Relaxed structures: ScNbB2

One point defect at a time was put into ScNbB2: Sc vacancy; Sc-on-Nb antisite. The perfect cell has 32 atoms. Its lattice was held, and the atoms relaxed.

ScNbB2 (Pmc21), relaxed in PBE (GPAW):
{"group": "Pmc2_1", "cell": {"a": 3.149, "b": 4.866, "c": 6.376}, "sites": [["B", "2a", 0, 0.3244, 0.5248], ["B", "2b", 0.5, 0.1438, 0.4689], ["Nb", "2a", 0, 0.1182, 0.1805], ["Sc", "2b", 0.5, 0.3744, 0.8258]]}

A neutral Sc vacancy in ScNbB2 (Pmc21), 32-atom cell, relaxed in PBE (GPAW):
31
Lattice="-6.2989 4.8655 0 6.2989 4.8655 0 0 4.8655 -6.3757" pbc="T T T"
B -0.025 6.443 -6.254
B -3.124 11.308 -6.254
B 0 11.259 -6.235
B 3.15 11.259 -6.235
Nb 0.049 4.366 -5.195
Nb 0.017 9.118 -5.208
Nb 3.132 9.118 -5.208
Nb -3.198 9.231 -5.195
Sc -1.583 6.699 -4.312
Sc -1.567 11.564 -4.312
Sc 1.575 11.558 -4.322
B -1.558 4.164 -3.377
B -1.591 9.03 -3.377
B 1.575 9.004 -3.391
B 1.575 4.087 -3.344
B -0.005 3.269 -3.029
B -3.144 8.135 -3.029
B -0.015 8.173 -3.007
B 3.164 8.173 -3.007
Nb 0.048 5.466 -2.081
Nb 3.101 5.466 -2.081
Nb -3.166 5.444 -2.04
Nb 0.016 10.309 -2.04
Sc -1.583 3.059 -1.102
Sc 1.575 3.055 -1.099
Sc -1.567 7.925 -1.102
Sc 1.575 7.913 -1.067
B 1.575 5.537 -0.203
B -4.724 5.597 -0.176
B -1.558 5.563 -0.215
B 4.707 5.563 -0.215

A neutral Sc-on-Nb antisite in ScNbB2 (Pmc21), 32-atom cell, relaxed in PBE (GPAW):
32
Lattice="-6.2989 4.8655 0 6.2989 4.8655 0 0 4.8655 -6.3757" pbc="T T T"
B 0 6.44 -6.22
B -3.156 11.312 -6.218
B 0 11.307 -6.187
B 3.156 11.312 -6.218
Nb 0 4.275 -5.237
Nb -3.147 9.156 -5.223
Nb 0 9.17 -5.217
Nb 3.147 9.156 -5.223
Sc -1.575 6.697 -4.322
Sc 1.575 6.697 -4.322
Sc -1.58 11.548 -4.285
Sc 1.58 11.548 -4.285
B -1.591 4.145 -3.398
B 1.591 4.145 -3.398
B -1.571 9.015 -3.384
B 1.571 9.015 -3.384
B 0 3.296 -3.061
B -3.137 8.139 -3.025
B 3.137 8.139 -3.025
B 0 8.153 -3.039
Sc 0 5.484 -2.053
Nb -3.196 5.441 -2.036
Nb 3.196 5.441 -2.036
Nb 0 10.293 -2.042
Sc -1.576 3.046 -1.121
Sc 1.576 3.046 -1.121
Sc -1.577 7.914 -1.099
Sc 1.577 7.914 -1.099
B -4.727 5.57 -0.196
B -1.594 5.582 -0.172
B 1.594 5.582 -0.172
B 4.727 5.57 -0.196
